Relaxed structures: Sc6S2Se2Te5

Hydrostatic pressure was applied to Sc6S2Se2Te5. The atoms and the lattice relaxed at each pressure.

Sc6S2Se2Te5 (C2/m), relaxed in HSE06+D3 (VASP) (doubtful: the result may have an error that comes from the set-up or the analysis):
{"group": "C2/m", "cell": {"a": 20.565, "b": 3.966, "c": 10.426, "beta": 104.26}, "sites": [["S", "4i", 0.2397, 0, 0.7143], ["Sc", "4i", 0.0346, 0, 0.8129], ["Sc", "4i", 0.14, 0.5, 0.1775], ["Sc", "4i", 0.2056, 0.5, 0.8271], ["Se", "4i", 0.1658, 0, 0.9961], ["Te", "2b", 0, 0.5, 0], ["Te", "4i", 0.075, 0.5, 0.6595], ["Te", "4i", 0.1012, 0, 0.3358]]}

Sc6S2Se2Te5 (C2/m), at 0.5 GPa, relaxed in HSE06+D3 (VASP) (doubtful: the result may have an error that comes from the set-up or the analysis):
{"group": "C2/m", "cell": {"a": 20.496, "b": 3.952, "c": 10.279, "beta": 104.39}, "sites": [["S", "4i", 0.2392, 0, 0.7092], ["Sc", "4i", 0.0345, 0, 0.8113], ["Sc", "4i", 0.1403, 0.5, 0.1798], ["Sc", "4i", 0.2054, 0.5, 0.8247], ["Se", "4i", 0.1659, 0, 0.9961], ["Te", "2b", 0, 0.5, 0], ["Te", "4i", 0.0745, 0.5, 0.6553], ["Te", "4i", 0.1016, 0, 0.3403]]}

Sc6S2Se2Te5 (C2/m), at 0.5 GPa, relaxed in rev-vdW-DF2 (VASP) (doubtful: the result may have an error that comes from the set-up or the analysis):
{"group": "C2/m", "cell": {"a": 20.444, "b": 3.941, "c": 10.162, "beta": 104.68}, "sites": [["S", "4i", 0.2379, 0, 0.7027], ["Sc", "4i", 0.0344, 0, 0.8107], ["Sc", "4i", 0.141, 0.5, 0.1813], ["Sc", "4i", 0.2052, 0.5, 0.8233], ["Se", "4i", 0.1659, 0, 0.9958], ["Te", "2b", 0, 0.5, 0], ["Te", "4i", 0.0735, 0.5, 0.6498], ["Te", "4i", 0.1026, 0, 0.3463]]}

Sc6S2Se2Te5 (C2/m), at 0.5 GPa, relaxed in r2SCAN+D3(BJ) (VASP) (doubtful: the result may have an error that comes from the set-up or the analysis):
{"group": "C2/m", "cell": {"a": 20.511, "b": 3.953, "c": 10.205, "beta": 104.63}, "sites": [["S", "4i", 0.2386, 0, 0.7057], ["Sc", "4i", 0.0343, 0, 0.8108], ["Sc", "4i", 0.1407, 0.5, 0.1803], ["Sc", "4i", 0.2053, 0.5, 0.8236], ["Se", "4i", 0.1661, 0, 0.9958], ["Te", "2b", 0, 0.5, 0], ["Te", "4i", 0.0741, 0.5, 0.653], ["Te", "4i", 0.1023, 0, 0.343]]}

Sc6S2Se2Te5 (C2/m), at 1 GPa, relaxed in HSE06+D3 (VASP) (doubtful: the result may have an error that comes from the set-up or the analysis):
{"group": "C2/m", "cell": {"a": 20.431, "b": 3.939, "c": 10.174, "beta": 104.49}, "sites": [["S", "4i", 0.2388, 0, 0.7052], ["Sc", "4i", 0.0344, 0, 0.8102], ["Sc", "4i", 0.1406, 0.5, 0.1813], ["Sc", "4i", 0.2054, 0.5, 0.823], ["Se", "4i", 0.166, 0, 0.996], ["Te", "2b", 0, 0.5, 0], ["Te", "4i", 0.0741, 0.5, 0.6524], ["Te", "4i", 0.102, 0, 0.3436]]}

Sc6S2Se2Te5 (C2/m), at 1 GPa, relaxed in rev-vdW-DF2 (VASP) (doubtful: the result may have an error that comes from the set-up or the analysis):
{"group": "C2/m", "cell": {"a": 20.38, "b": 3.928, "c": 10.083, "beta": 104.73}, "sites": [["S", "4i", 0.2376, 0, 0.6994], ["Sc", "4i", 0.0344, 0, 0.8101], ["Sc", "4i", 0.1411, 0.5, 0.1822], ["Sc", "4i", 0.2052, 0.5, 0.822], ["Se", "4i", 0.1659, 0, 0.9957], ["Te", "2b", 0, 0.5, 0], ["Te", "4i", 0.0733, 0.5, 0.6478], ["Te", "4i", 0.1028, 0, 0.3485]]}

Sc6S2Se2Te5 (C2/m), at 1 GPa, relaxed in r2SCAN+D3(BJ) (VASP) (doubtful: the result may have an error that comes from the set-up or the analysis):
{"group": "C2/m", "cell": {"a": 20.451, "b": 3.94, "c": 10.123, "beta": 104.7}, "sites": [["S", "4i", 0.2383, 0, 0.7025], ["Sc", "4i", 0.0342, 0, 0.8101], ["Sc", "4i", 0.1409, 0.5, 0.1814], ["Sc", "4i", 0.2053, 0.5, 0.8223], ["Se", "4i", 0.1661, 0, 0.9957], ["Te", "2b", 0, 0.5, 0], ["Te", "4i", 0.0738, 0.5, 0.6508], ["Te", "4i", 0.1027, 0, 0.3454]]}

Sc6S2Se2Te5 (C2/m), at 1.5 GPa, relaxed in HSE06+D3 (VASP) (doubtful: the result may have an error that comes from the set-up or the analysis):
{"group": "C2/m", "cell": {"a": 20.369, "b": 3.926, "c": 10.092, "beta": 104.56}, "sites": [["S", "4i", 0.2384, 0, 0.702], ["Sc", "4i", 0.0343, 0, 0.8095], ["Sc", "4i", 0.1408, 0.5, 0.1824], ["Sc", "4i", 0.2053, 0.5, 0.8217], ["Se", "4i", 0.1661, 0, 0.996], ["Te", "2b", 0, 0.5, 0], ["Te", "4i", 0.0738, 0.5, 0.6501], ["Te", "4i", 0.1023, 0, 0.3461]]}

Sc6S2Se2Te5 (C2/m), at 1.5 GPa, relaxed in rev-vdW-DF2 (VASP) (doubtful: the result may have an error that comes from the set-up or the analysis):
{"group": "C2/m", "cell": {"a": 20.317, "b": 3.916, "c": 10.016, "beta": 104.76}, "sites": [["S", "4i", 0.2373, 0, 0.6966], ["Sc", "4i", 0.0344, 0, 0.8097], ["Sc", "4i", 0.1413, 0.5, 0.183], ["Sc", "4i", 0.2052, 0.5, 0.821], ["Se", "4i", 0.166, 0, 0.9956], ["Te", "2b", 0, 0.5, 0], ["Te", "4i", 0.0731, 0.5, 0.6461], ["Te", "4i", 0.103, 0, 0.3504]]}

Sc6S2Se2Te5 (C2/m), at 1.5 GPa, relaxed in r2SCAN+D3(BJ) (VASP) (doubtful: the result may have an error that comes from the set-up or the analysis):
{"group": "C2/m", "cell": {"a": 20.393, "b": 3.929, "c": 10.054, "beta": 104.76}, "sites": [["S", "4i", 0.2379, 0, 0.6997], ["Sc", "4i", 0.0341, 0, 0.8096], ["Sc", "4i", 0.1411, 0.5, 0.1823], ["Sc", "4i", 0.2052, 0.5, 0.8213], ["Se", "4i", 0.1662, 0, 0.9957], ["Te", "2b", 0, 0.5, 0], ["Te", "4i", 0.0735, 0.5, 0.6491], ["Te", "4i", 0.1029, 0, 0.3474]]}
